Relaxed structures: Pt5Ga3

One point defect at a time was put into Pt5Ga3: Pt vacancy (next to 6 Ga and 6 Pt); Pt vacancy (next to 6 Ga and 7 Pt). The perfect cell has 32 atoms. Its lattice was held, and the atoms relaxed.

Pt5Ga3 (Cmmm), relaxed in r2SCAN (VASP):
{"group": "Cmmm", "cell": {"a": 7.51, "b": 8.005, "c": 3.967}, "sites": [["Ga", "2a", 0, 0, 0], ["Ga", "4j", 0, 0.2866, 0.5], ["Pt", "2b", 0, 0.5, 0], ["Pt", "4e", 0.25, 0.25, 0], ["Pt", "4h", 0.2064, 0, 0.5]]}

Pt5Ga3 (Cmmm), relaxed in PBEsol (VASP):
{"group": "Cmmm", "cell": {"a": 7.467, "b": 7.964, "c": 3.95}, "sites": [["Ga", "2a", 0, 0, 0], ["Ga", "4j", 0, 0.2852, 0.5], ["Pt", "2b", 0, 0.5, 0], ["Pt", "4e", 0.25, 0.25, 0], ["Pt", "4h", 0.209, 0, 0.5]]}

A neutral Pt vacancy (next to 6 Ga and 6 Pt) in Pt5Ga3 (Cmmm), 32-atom cell, relaxed in r2SCAN (VASP):
{"group": "C2/m", "cell": {"a": 15.019, "b": 7.934, "c": 10.976, "beta": 133.17}, "sites": [["Ga", "4i", 0.0012, 0.5, 0.7526], ["Ga", "4i", 0.0019, 0, 0.252], ["Ga", "8j", 0.1378, 0.249, 0.5339], ["Ga", "8j", 0.1443, 0.2523, 0.0385], ["Pt", "2a", 0, 0, 0], ["Pt", "2b", 0, 0.5, 0], ["Pt", "2d", 0, 0.5, 0.5], ["Pt", "4i", 0.238, 0, 0.7307], ["Pt", "4i", 0.2464, 0.5, 0.006], ["Pt", "4i", 0.2467, 0.5, 0.503], ["Pt", "4i", 0.2496, 0.5, 0.7577], ["Pt", "8j", 0.0988, 0.246, 0.7441], ["Pt", "8j", 0.106, 0.2507, 0.2503]]}

A neutral Pt vacancy (next to 6 Ga and 6 Pt) in Pt5Ga3 (Cmmm), 32-atom cell, relaxed in PBEsol (VASP):
{"group": "C2/m", "cell": {"a": 14.934, "b": 7.9, "c": 10.917, "beta": 133.15}, "sites": [["Ga", "4i", 0.0009, 0.5, 0.752], ["Ga", "4i", 0.0013, 0, 0.2523], ["Ga", "8j", 0.1376, 0.2476, 0.5328], ["Ga", "8j", 0.1437, 0.2516, 0.0369], ["Pt", "2a", 0, 0, 0], ["Pt", "2b", 0, 0.5, 0], ["Pt", "2d", 0, 0.5, 0.5], ["Pt", "4i", 0.24, 0, 0.7346], ["Pt", "4i", 0.2476, 0.5, 0.5023], ["Pt", "4i", 0.248, 0.5, 0.0054], ["Pt", "4i", 0.2495, 0.5, 0.7554], ["Pt", "8j", 0.1009, 0.2471, 0.7451], ["Pt", "8j", 0.1068, 0.2505, 0.2504]]}

A neutral Pt vacancy (next to 6 Ga and 7 Pt) in Pt5Ga3 (Cmmm), 32-atom cell, relaxed in r2SCAN (VASP):
{"group": "Fmm2", "cell": {"a": 7.934, "b": 16.01, "c": 15.019}, "sites": [["Ga", "8b", 0.25, 0.25, 0.0018], ["Ga", "8c", 0, 0.1015, 0.9905], ["Ga", "8c", 0, 0.1071, 0.5002], ["Ga", "8c", 0, 0.141, 0.7521], ["Ga", "8c", 0, 0.142, 0.2476], ["Ga", "8d", 0.2398, 0, 0.7603], ["Pt", "4a", 0, 0, 0.1512], ["Pt", "4a", 0, 0, 0.3572], ["Pt", "4a", 0, 0, 0.6561], ["Pt", "8b", 0.25, 0.25, 0.2481], ["Pt", "8c", 0, 0.2438, 0.8997], ["Pt", "8c", 0, 0.2492, 0.6059], ["Pt", "8d", 0.2467, 0, 0.9987], ["Pt", "16e", 0.2467, 0.1237, 0.3705], ["Pt", "16e", 0.2488, 0.1246, 0.1223]]}

A neutral Pt vacancy (next to 6 Ga and 7 Pt) in Pt5Ga3 (Cmmm), 32-atom cell, relaxed in PBEsol (VASP):
{"group": "Fmm2", "cell": {"a": 7.9, "b": 15.929, "c": 14.934}, "sites": [["Ga", "8b", 0.25, 0.25, 0.0013], ["Ga", "8c", 0, 0.1018, 0.9909], ["Ga", "8c", 0, 0.1081, 0.5], ["Ga", "8c", 0, 0.1404, 0.7518], ["Ga", "8c", 0, 0.1412, 0.2483], ["Ga", "8d", 0.2386, 0, 0.7597], ["Pt", "4a", 0, 0, 0.1494], ["Pt", "4a", 0, 0, 0.3568], ["Pt", "4a", 0, 0, 0.653], ["Pt", "8b", 0.25, 0.25, 0.2485], ["Pt", "8c", 0, 0.2447, 0.8976], ["Pt", "8c", 0, 0.2494, 0.6066], ["Pt", "8d", 0.2489, 0, 0.9993], ["Pt", "16e", 0.2471, 0.124, 0.3715], ["Pt", "16e", 0.2486, 0.1246, 0.1231]]}
